Relaxed structures: ScAuCd

Superlattices of ScAuCd and YAuCd were built with (001) interfaces. Each has n planes of Sc and then n of Y, and n was varied. Each stands free: its atoms and lattice relaxed, so the two kinds of layer share one in-plane lattice. The two pure crystals are given unstrained, in the same structure.

ScAuCd (P4/mmm), relaxed in OFR2 (VASP):
{"group": "P4/mmm", "cell": {"a": 3.561, "c": 9.065}, "sites": [["Au", "2h", 0.5, 0.5, 0.1639], ["Cd", "2g", 0, 0, 0.3256], ["Sc", "1a", 0, 0, 0], ["Sc", "1d", 0.5, 0.5, 0.5]]}

YScAu2Cd2 (P4/mmm), 1 + 1 superlattice, relaxed in PBEsol (VASP):
{"group": "P4/mmm", "cell": {"a": 3.647, "c": 9.155}, "sites": [["Au", "2h", 0.5, 0.5, 0.1765], ["Cd", "2g", 0, 0, 0.3342], ["Sc", "1d", 0.5, 0.5, 0.5], ["Y", "1a", 0, 0, 0]]}

YScAu2Cd2 (P4/mmm), 1 + 1 superlattice, relaxed in OFR2 (VASP):
{"group": "P4/mmm", "cell": {"a": 3.652, "c": 9.178}, "sites": [["Au", "2h", 0.5, 0.5, 0.1768], ["Cd", "2g", 0, 0, 0.3341], ["Sc", "1d", 0.5, 0.5, 0.5], ["Y", "1a", 0, 0, 0]]}

YScAu2Cd2 (P4mm), 2 + 2 superlattice, relaxed in PBEsol (VASP):
{"group": "P4mm", "cell": {"a": 3.591, "c": 18.873}, "sites": [["Au", "1b", 0.5, 0.5, 0.0797], ["Au", "1b", 0.5, 0.5, 0.4305], ["Au", "1b", 0.5, 0.5, 0.5862], ["Au", "1b", 0.5, 0.5, 0.904], ["Cd", "1a", 0, 0, 0.1569], ["Cd", "1a", 0, 0, 0.3527], ["Cd", "1a", 0, 0, 0.6627], ["Cd", "1a", 0, 0, 0.8274], ["Sc", "1a", 0, 0, 0.5077], ["Sc", "1b", 0.5, 0.5, 0.7453], ["Y", "1a", 0, 0, 0.9919], ["Y", "1b", 0.5, 0.5, 0.255]]}

YScAu2Cd2 (P4/mmm), 3 + 3 superlattice, relaxed in r2SCAN (VASP):
{"group": "P4/mmm", "cell": {"a": 3.62, "c": 28.826}, "sites": [["Au", "2h", 0.5, 0.5, 0.1192], ["Au", "2h", 0.5, 0.5, 0.2365], ["Au", "2h", 0.5, 0.5, 0.4483], ["Cd", "2g", 0, 0, 0.0674], ["Cd", "2g", 0, 0, 0.2875], ["Cd", "2g", 0, 0, 0.3974], ["Sc", "1b", 0, 0, 0.5], ["Sc", "2h", 0.5, 0.5, 0.3424], ["Y", "1c", 0.5, 0.5, 0], ["Y", "2g", 0, 0, 0.1781]]}

YScAu2Cd2 (P4/mmm), 3 + 3 superlattice, relaxed in PBEsol (VASP):
{"group": "P4/mmm", "cell": {"a": 3.597, "c": 28.219}, "sites": [["Au", "2h", 0.5, 0.5, 0.1179], ["Au", "2h", 0.5, 0.5, 0.2352], ["Au", "2h", 0.5, 0.5, 0.4479], ["Cd", "2g", 0, 0, 0.0661], ["Cd", "2g", 0, 0, 0.2865], ["Cd", "2g", 0, 0, 0.3965], ["Sc", "1b", 0, 0, 0.5], ["Sc", "2h", 0.5, 0.5, 0.3414], ["Y", "1c", 0.5, 0.5, 0], ["Y", "2g", 0, 0, 0.1766]]}

YScAu2Cd2 (P4mm), 4 + 4 superlattice, relaxed in r2SCAN (VASP):
{"group": "P4mm", "cell": {"a": 3.622, "c": 38.376}, "sites": [["Au", "1b", 0.5, 0.5, 0.0322], ["Au", "1b", 0.5, 0.5, 0.2087], ["Au", "1b", 0.5, 0.5, 0.2971], ["Au", "1b", 0.5, 0.5, 0.4732], ["Au", "1b", 0.5, 0.5, 0.5504], ["Au", "1b", 0.5, 0.5, 0.7084], ["Au", "1b", 0.5, 0.5, 0.7858], ["Au", "1b", 0.5, 0.5, 0.9444], ["Cd", "1a", 0, 0, 0.0706], ["Cd", "1a", 0, 0, 0.1701], ["Cd", "1a", 0, 0, 0.3357], ["Cd", "1a", 0, 0, 0.4344], ["Cd", "1a", 0, 0, 0.5885], ["Cd", "1a", 0, 0, 0.6703], ["Cd", "1a", 0, 0, 0.824], ["Cd", "1a", 0, 0, 0.9061], ["Sc", "1a", 0, 0, 0.5115], ["Sc", "1a", 0, 0, 0.7472], ["Sc", "1b", 0.5, 0.5, 0.6294], ["Sc", "1b", 0.5, 0.5, 0.8652], ["Y", "1a", 0, 0, 0.253], ["Y", "1a", 0, 0, 0.988], ["Y", "1b", 0.5, 0.5, 0.1202], ["Y", "1b", 0.5, 0.5, 0.3855]]}

YScAu2Cd2 (P4mm), 4 + 4 superlattice, relaxed in PBEsol (VASP):
{"group": "P4mm", "cell": {"a": 3.603, "c": 37.489}, "sites": [["Au", "1b", 0.5, 0.5, 0.0339], ["Au", "1b", 0.5, 0.5, 0.2084], ["Au", "1b", 0.5, 0.5, 0.2965], ["Au", "1b", 0.5, 0.5, 0.4712], ["Au", "1b", 0.5, 0.5, 0.5492], ["Au", "1b", 0.5, 0.5, 0.7084], ["Au", "1b", 0.5, 0.5, 0.7865], ["Au", "1b", 0.5, 0.5, 0.9461], ["Cd", "1a", 0, 0, 0.0724], ["Cd", "1a", 0, 0, 0.1697], ["Cd", "1a", 0, 0, 0.3352], ["Cd", "1a", 0, 0, 0.4323], ["Cd", "1a", 0, 0, 0.5877], ["Cd", "1a", 0, 0, 0.6699], ["Cd", "1a", 0, 0, 0.8251], ["Cd", "1a", 0, 0, 0.9074], ["Sc", "1a", 0, 0, 0.51], ["Sc", "1a", 0, 0, 0.7475], ["Sc", "1b", 0.5, 0.5, 0.6288], ["Sc", "1b", 0.5, 0.5, 0.8664], ["Y", "1a", 0, 0, 0.2525], ["Y", "1a", 0, 0, 0.9898], ["Y", "1b", 0.5, 0.5, 0.121], ["Y", "1b", 0.5, 0.5, 0.3839]]}

YAuCd (P4/mmm), relaxed in PBEsol (VASP):
{"group": "P4/mmm", "cell": {"a": 3.688, "c": 9.49}, "sites": [["Au", "2h", 0.5, 0.5, 0.168], ["Cd", "2g", 0, 0, 0.32], ["Y", "1a", 0, 0, 0], ["Y", "1d", 0.5, 0.5, 0.5]]}

YAuCd (P4/mmm), relaxed in OFR2 (VASP):
{"group": "P4/mmm", "cell": {"a": 3.693, "c": 9.52}, "sites": [["Au", "2h", 0.5, 0.5, 0.1681], ["Cd", "2g", 0, 0, 0.3197], ["Y", "1a", 0, 0, 0], ["Y", "1d", 0.5, 0.5, 0.5]]}
